Relaxed structures: SnO2

Biaxial strain was applied to SnO2 in the (001) plane. Positive strain is tensile. The atoms and the rest of the lattice relaxed, so that the only stress is the imposed one.

SnO2 (P42/mnm), +0.5% biaxial strain in the (001) plane, relaxed in PBE (VASP):
{"group": "P4_2/mnm", "cell": {"a": 4.856, "c": 3.232}, "sites": [["O", "4f", 0.1934, 0.8066, 0.5], ["Sn", "2a", 0, 0, 0]]}

SnO2 (P42/mnm), +0.5% biaxial strain in the (001) plane, relaxed in LDA (SIESTA):
{"group": "P4_2/mnm", "cell": {"a": 4.777, "c": 3.226}, "sites": [["O", "4f", 0.1931, 0.8069, 0.5], ["Sn", "2a", 0, 0, 0]]}

SnO2 (P42/mnm), +1% biaxial strain in the (001) plane, relaxed in LDA (SIESTA):
{"group": "P4_2/mnm", "cell": {"a": 4.8, "c": 3.215}, "sites": [["O", "4f", 0.1931, 0.8069, 0.5], ["Sn", "2a", 0, 0, 0]]}

SnO2 (P42/mnm), +1.5% biaxial strain in the (001) plane, relaxed in PBE (VASP):
{"group": "P4_2/mnm", "cell": {"a": 4.905, "c": 3.212}, "sites": [["O", "4f", 0.1931, 0.8069, 0.5], ["Sn", "2a", 0, 0, 0]]}

SnO2 (P42/mnm), +1.5% biaxial strain in the (001) plane, relaxed in LDA (GPAW):
{"group": "P4_2/mnm", "cell": {"a": 4.779, "c": 3.147}, "sites": [["O", "4f", 0.1939, 0.8061, 0.5], ["Sn", "2a", 0, 0, 0]]}

SnO2 (P42/mnm), +1.5% biaxial strain in the (001) plane, other dimensions held, relaxed in PBE (VASP):
{"group": "P4_2/mnm", "cell": {"a": 4.905, "c": 3.242}, "sites": [["O", "4f", 0.1927, 0.8073, 0.5], ["Sn", "2a", 0, 0, 0]]}

SnO2 (P42/mnm), +1.5% biaxial strain in the (001) plane, other dimensions held, relaxed in LDA (SIESTA):
{"group": "P4_2/mnm", "cell": {"a": 4.824, "c": 3.238}, "sites": [["O", "4f", 0.1926, 0.8074, 0.5], ["Sn", "2a", 0, 0, 0]]}
